Relaxed structures: ScAg

Hydrostatic pressure was applied to ScAg. The atoms and the lattice relaxed at each pressure.

ScAg (Pm-3m), relaxed in revPBE (Quantum ESPRESSO):
{"group": "Pm-3m", "cell": {"a": 3.458}, "sites": [["Ag", "1a", 0, 0, 0], ["Sc", "1b", 0.5, 0.5, 0.5]]}

ScAg (Pm-3m), at 2.5 GPa, relaxed in PBEsol (our DFT code):
{"group": "Pm-3m", "cell": {"a": 3.354}, "sites": [["Ag", "1a", 0, 0, 0], ["Sc", "1b", 0.5, 0.5, 0.5]]}

ScAg (Pm-3m), at 2.5 GPa, relaxed in revPBE (Quantum ESPRESSO):
{"group": "Pm-3m", "cell": {"a": 3.423}, "sites": [["Ag", "1a", 0, 0, 0], ["Sc", "1b", 0.5, 0.5, 0.5]]}

ScAg (Pm-3m), at 2.5 GPa, relaxed in r2SCAN (our DFT code):
{"group": "Pm-3m", "cell": {"a": 3.385}, "sites": [["Ag", "1a", 0, 0, 0], ["Sc", "1b", 0.5, 0.5, 0.5]]}

ScAg (Pm-3m), at 5 GPa, relaxed in PBEsol (our DFT code):
{"group": "Pm-3m", "cell": {"a": 3.328}, "sites": [["Ag", "1a", 0, 0, 0], ["Sc", "1b", 0.5, 0.5, 0.5]]}

ScAg (Pm-3m), at 5 GPa, relaxed in revPBE (Quantum ESPRESSO):
{"group": "Pm-3m", "cell": {"a": 3.393}, "sites": [["Ag", "1a", 0, 0, 0], ["Sc", "1b", 0.5, 0.5, 0.5]]}

ScAg (Pm-3m), at 5 GPa, relaxed in r2SCAN (our DFT code):
{"group": "Pm-3m", "cell": {"a": 3.359}, "sites": [["Ag", "1a", 0, 0, 0], ["Sc", "1b", 0.5, 0.5, 0.5]]}

ScAg (Pm-3m), at 7.5 GPa, relaxed in PBEsol (our DFT code):
{"group": "Pm-3m", "cell": {"a": 3.305}, "sites": [["Ag", "1a", 0, 0, 0], ["Sc", "1b", 0.5, 0.5, 0.5]]}

ScAg (Pm-3m), at 7.5 GPa, relaxed in revPBE (Quantum ESPRESSO):
{"group": "Pm-3m", "cell": {"a": 3.366}, "sites": [["Ag", "1a", 0, 0, 0], ["Sc", "1b", 0.5, 0.5, 0.5]]}

ScAg (Pm-3m), at 7.5 GPa, relaxed in r2SCAN (our DFT code):
{"group": "Pm-3m", "cell": {"a": 3.335}, "sites": [["Ag", "1a", 0, 0, 0], ["Sc", "1b", 0.5, 0.5, 0.5]]}

ScAg (Pm-3m), at 10 GPa, relaxed in PBEsol (our DFT code):
{"group": "Pm-3m", "cell": {"a": 3.284}, "sites": [["Ag", "1a", 0, 0, 0], ["Sc", "1b", 0.5, 0.5, 0.5]]}

ScAg (Pm-3m), at 10 GPa, relaxed in revPBE (Quantum ESPRESSO):
{"group": "Pm-3m", "cell": {"a": 3.341}, "sites": [["Ag", "1a", 0, 0, 0], ["Sc", "1b", 0.5, 0.5, 0.5]]}

ScAg (Pm-3m), at 10 GPa, relaxed in r2SCAN (our DFT code):
{"group": "Pm-3m", "cell": {"a": 3.313}, "sites": [["Ag", "1a", 0, 0, 0], ["Sc", "1b", 0.5, 0.5, 0.5]]}
